Relaxed structures: GaSb2Se

The crystal structure of GaSb2Se was changed from C2/m to R3m or P-1. The composition was held, and the atoms and the lattice relaxed within each structure's symmetry.

GaSb2Se (C2/m), started as C2/m, relaxed in r2SCAN (VASP):
{"group": "C2/m", "cell": {"a": 17.407, "b": 4.018, "c": 7.495, "beta": 91.26}, "sites": [["Ga", "4i", 0.1971, 0, 0.1263], ["Sb", "4i", 0.0239, 0.5, 0.8187], ["Sb", "4i", 0.0745, 0, 0.3268], ["Se", "4i", 0.2203, 0, 0.8001]]}

GaSb2Se (R3m), relaxed in r2SCAN (VASP) (doubtful: it relaxed to a cell whose proportions differ from the given one's by over 8%):
{"group": "R3m", "cell": {"a": 3.952, "c": 24.619}, "sites": [["Ga", "3a", 0, 0, 0.9981], ["Sb", "3a", 0, 0, 0.2416], ["Sb", "3a", 0, 0, 0.5052], ["Se", "3a", 0, 0, 0.7118]]}

GaSb2Se (C2/m), started as P-1, relaxed in PBEsol (VASP):
{"group": "C2/m", "cell": {"a": 14.353, "b": 4.057, "c": 9.934, "beta": 127.2}, "sites": [["Ga", "4i", 0.1321, 0, 0.9017], ["Sb", "4i", 0.0967, 0, 0.3372], ["Sb", "4i", 0.1196, 0.5, 0.5572], ["Se", "4i", 0.1893, 0.5, 0.0881]]}

GaSb2Se (C2/m), started as P-1, relaxed in r2SCAN (VASP) (doubtful: it relaxed to a cell whose proportions differ from the given one's by over 8%):
{"group": "C2/m", "cell": {"a": 15.246, "b": 4.033, "c": 11.116, "beta": 130.13}, "sites": [["Ga", "4i", 0.135, 0, 0.8967], ["Sb", "4i", 0.0863, 0, 0.3467], ["Sb", "4i", 0.113, 0.5, 0.5484], ["Se", "4i", 0.1862, 0.5, 0.0676]]}
